Relaxed structures: ScAlN2

One point defect at a time was put into ScAlN2: N vacancy (next to 2 Al and 4 Sc); Al vacancy (site 2 of 2); Al-on-Sc antisite (site 1 of 2). The perfect cell has 24 atoms. Its lattice was held, and the atoms relaxed.

ScAlN2 (C2/m), relaxed in r2SCAN+D3(BJ)-ATM:
{"group": "C2/m", "cell": {"a": 15.721, "b": 3.025, "c": 5.273, "beta": 109.17}, "sites": [["Al", "2a", 0, 0, 0], ["Al", "4i", 0.1683, 0, 0.8369], ["N", "4i", 0.082, 0.5, 0.9189], ["N", "4i", 0.0845, 0, 0.4144], ["N", "4i", 0.2455, 0.5, 0.7696], ["Sc", "2d", 0, 0.5, 0.5], ["Sc", "4i", 0.1672, 0.5, 0.3262]]}

A neutral N vacancy (next to 2 Al and 4 Sc) in ScAlN2 (C2/m), 24-atom cell, relaxed in r2SCAN:
23
Lattice="0 6.065 0 1.7813 -3.0325 -4.9773 -6.1364 -1.5162 -4.9426" pbc="T T T"
Al -4.351 1.516 -9.911
N -3.493 -3.029 -8.717
N -3.492 -0.004 -8.715
Al -2.577 -1.515 -7.451
Al -2.497 1.516 -7.488
N -1.761 -3.035 -6.36
N -1.761 0.002 -6.359
N -4.359 -1.517 -6.168
Sc -0.86 -1.524 -4.994
Sc -0.863 1.523 -4.994
Sc -3.495 -0.004 -4.93
Al 1.687 0 -4.908
Sc -3.497 3.039 -4.924
N 0.024 0 -3.735
N 0.01 3.033 -3.729
N -2.604 1.514 -3.578
N -2.602 4.551 -3.589
Sc 0.884 -1.514 -2.487
Al -1.778 0.009 -2.475
Sc 0.886 1.511 -2.489
Al -1.759 3.023 -2.472
N -0.863 1.521 -1.216
N -0.862 4.545 -1.213

A neutral N vacancy (next to 2 Al and 4 Sc) in ScAlN2 (C2/m), 24-atom cell, relaxed in PBEsol:
23
Lattice="0 6.0478 0 1.7783 -3.0239 -4.956 -6.1214 -1.5119 -4.9198" pbc="T T T"
Al -4.34 1.511 -9.867
N -3.482 -3.02 -8.674
N -3.482 -0.003 -8.673
Al -2.505 1.511 -7.454
Al -2.581 -1.511 -7.415
N -1.758 -3.028 -6.323
N -1.758 0.003 -6.322
N -4.348 -1.512 -6.141
Sc -0.858 -1.519 -4.977
Sc -0.863 1.518 -4.975
Sc -3.479 -0.007 -4.9
Al 1.688 0 -4.893
Sc -3.481 3.034 -4.895
N 0.019 -0.001 -3.714
N 0.014 3.025 -3.715
N -2.597 1.51 -3.57
N -2.595 4.538 -3.583
Sc 0.881 -1.506 -2.479
Al -1.762 0.008 -2.465
Sc 0.883 1.504 -2.481
Al -1.746 3.016 -2.462
N -0.858 1.519 -1.212
N -0.859 4.53 -1.211

A neutral N vacancy (next to 2 Al and 4 Sc) in ScAlN2 (C2/m), 24-atom cell, relaxed in r2SCAN+D3(BJ)-ATM:
23
Lattice="0 6.0506 0 1.7762 -3.0253 -4.9646 -6.1215 -1.5127 -4.931" pbc="T T T"
Al -4.342 1.512 -9.887
N -3.485 -3.021 -8.695
N -3.484 -0.004 -8.693
Al -2.494 1.512 -7.472
Al -2.573 -1.512 -7.434
N -1.758 -3.028 -6.345
N -1.758 0.003 -6.344
N -4.349 -1.513 -6.153
Sc -0.86 -1.52 -4.982
Sc -0.863 1.519 -4.982
Sc -3.486 -0.003 -4.92
Al 1.682 0 -4.895
Sc -3.488 3.031 -4.914
N 0.021 0 -3.722
N 0.01 3.026 -3.721
N -2.597 1.511 -3.569
N -2.595 4.541 -3.581
Al -1.77 0.009 -2.47
Sc 0.884 1.509 -2.481
Al -1.753 3.017 -2.466
Sc 0.882 4.539 -2.479
N -0.861 1.519 -1.212
N -0.86 4.533 -1.21

A neutral Al vacancy (site 2 of 2) in ScAlN2 (C2/m), 24-atom cell, relaxed in r2SCAN:
23
Lattice="0 6.065 0 1.7813 -3.0325 -4.9773 -6.1364 -1.5162 -4.9426" pbc="T T T"
N -3.484 -3.048 -8.651
N -3.45 0.009 -8.644
Al -2.519 1.496 -7.467
Al -2.586 -1.5 -7.447
N -1.749 -3.039 -6.328
N -1.888 0.01 -6.291
N -4.341 -1.536 -6.187
N -4.45 1.534 -6.132
Sc -0.84 -1.505 -5.059
Sc -0.843 1.508 -5.054
Sc -3.556 0.006 -4.949
Al -6.096 4.537 -4.919
Sc -3.454 3.026 -4.836
N 0.152 3.036 -3.857
N 0.024 0.003 -3.774
N -2.651 -1.408 -3.635
N -2.66 1.407 -3.629
Al -1.777 0.007 -2.477
Sc 0.824 1.538 -2.505
Sc 0.828 4.532 -2.487
N -0.784 1.402 -1.123
N -0.779 4.658 -1.114
Al -0.061 3.038 -0.077

A neutral Al vacancy (site 2 of 2) in ScAlN2 (C2/m), 24-atom cell, relaxed in PBEsol:
23
Lattice="0 6.0478 0 1.7783 -3.0239 -4.956 -6.1214 -1.5119 -4.9198" pbc="T T T"
N -3.478 -3.027 -8.619
N -3.449 -0.002 -8.613
Al -2.586 -1.498 -7.414
Al -2.539 1.495 -7.42
N -1.745 -3.029 -6.293
N -1.873 0.007 -6.254
N -4.331 -1.53 -6.16
N -4.411 1.529 -6.125
Sc -0.841 -1.501 -5.041
Sc -0.844 1.503 -5.036
Sc -3.541 0.005 -4.92
Al -6.073 4.524 -4.896
Sc -3.441 3.02 -4.808
N 0.017 0.002 -3.75
N 0.148 3.027 -3.837
N -2.646 -1.413 -3.623
N -2.647 1.41 -3.622
Al -1.759 0.004 -2.467
Sc 0.819 1.534 -2.494
Sc 0.826 4.519 -2.476
N -0.783 1.403 -1.121
N -0.78 4.642 -1.116
Al -0.055 3.03 -0.064

A neutral Al vacancy (site 2 of 2) in ScAlN2 (C2/m), 24-atom cell, relaxed in r2SCAN+D3(BJ)-ATM:
23
Lattice="0 6.0506 0 1.7762 -3.0253 -4.9646 -6.1215 -1.5127 -4.931" pbc="T T T"
N -3.477 -3.039 -8.632
N -3.445 0.006 -8.626
Al -2.582 -1.497 -7.429
Al -2.521 1.494 -7.446
N -1.746 -3.031 -6.313
N -1.882 0.009 -6.278
N -4.33 -1.532 -6.172
N -4.432 1.53 -6.121
Sc -0.84 -1.501 -5.047
Sc -0.843 1.505 -5.042
Sc -3.546 0.006 -4.936
Al -6.079 4.526 -4.908
Sc -3.444 3.019 -4.823
N 0.022 0.003 -3.763
N 0.149 3.029 -3.848
N -2.644 -1.407 -3.623
N -2.652 1.405 -3.619
Al -1.77 0.006 -2.469
Sc 0.82 1.535 -2.499
Sc 0.825 4.521 -2.481
N -0.782 1.401 -1.12
N -0.778 4.646 -1.113
Al -0.059 3.032 -0.073

A neutral Al-on-Sc antisite (site 1 of 2) in ScAlN2 (C2/m), 24-atom cell, relaxed in r2SCAN:
24
Lattice="0 6.065 0 1.7813 -3.0325 -4.9773 -6.1364 -1.5162 -4.9426" pbc="T T T"
N -3.493 -3.025 -8.688
N -3.475 -0.007 -8.691
Al -2.619 -1.518 -7.453
Al -2.549 1.517 -7.434
N -1.717 -3.08 -6.32
N -1.719 0.049 -6.317
N -4.354 -1.524 -6.187
N -4.388 1.524 -6.169
Sc -0.854 -1.516 -5.018
Al 1.773 0 -4.982
Al -0.788 1.516 -4.968
Al 1.771 3.033 -4.971
Sc -3.48 0.015 -4.921
Sc -3.476 3.018 -4.924
N -0.021 0.045 -3.797
N -0.014 2.988 -3.8
N -2.543 1.516 -3.596
N -2.6 4.55 -3.586
Al -1.795 -0.001 -2.466
Sc 0.876 1.518 -2.502
Al -1.8 3.036 -2.466
Sc 0.853 4.547 -2.497
N -0.858 1.512 -1.207
N -0.936 4.549 -1.171

A neutral Al-on-Sc antisite (site 1 of 2) in ScAlN2 (C2/m), 24-atom cell, relaxed in PBEsol:
24
Lattice="0 6.0478 0 1.7783 -3.0239 -4.956 -6.1214 -1.5119 -4.9198" pbc="T T T"
N -3.466 -0.008 -8.652
N -3.483 -3.017 -8.648
Al -2.614 -1.514 -7.416
Al -2.559 1.513 -7.403
N -1.712 -3.07 -6.287
N -1.715 0.047 -6.284
N -4.347 -1.519 -6.157
N -4.371 1.519 -6.145
Sc -0.853 -1.511 -5
Al 1.772 -0.001 -4.958
Al 1.774 3.025 -4.951
Sc -3.468 0.013 -4.897
Al -0.801 1.512 -4.949
Sc -3.464 3.011 -4.9
N -0.022 0.04 -3.772
N -0.016 2.985 -3.774
N -2.534 1.511 -3.59
N -2.594 4.537 -3.582
Al -1.778 -0.003 -2.457
Sc 0.876 1.513 -2.492
Al -1.782 3.028 -2.457
Sc 0.849 4.535 -2.486
N -0.855 1.509 -1.203
N -0.934 4.536 -1.167

A neutral Al-on-Sc antisite (site 1 of 2) in ScAlN2 (C2/m), 24-atom cell, relaxed in r2SCAN+D3(BJ)-ATM:
24
Lattice="0 6.0506 0 1.7762 -3.0253 -4.9646 -6.1215 -1.5127 -4.931" pbc="T T T"
N -3.485 -3.018 -8.667
N -3.467 -0.007 -8.67
Al -2.613 -1.514 -7.434
Al -2.547 1.513 -7.416
N -1.713 -3.074 -6.304
N -1.716 0.049 -6.301
N -4.344 -1.52 -6.171
N -4.376 1.521 -6.156
Sc -0.854 -1.512 -5.006
Al 1.768 0.001 -4.969
Al -0.79 1.512 -4.957
Al 1.767 3.025 -4.958
Sc -3.47 0.014 -4.909
Sc -3.466 3.011 -4.912
N -0.023 0.045 -3.787
N -0.016 2.981 -3.789
N -2.536 1.512 -3.588
N -2.594 4.539 -3.577
Al -1.788 -0.001 -2.46
Sc 0.874 1.514 -2.496
Al -1.793 3.029 -2.46
Sc 0.85 4.537 -2.491
N -0.855 1.508 -1.204
N -0.934 4.538 -1.168
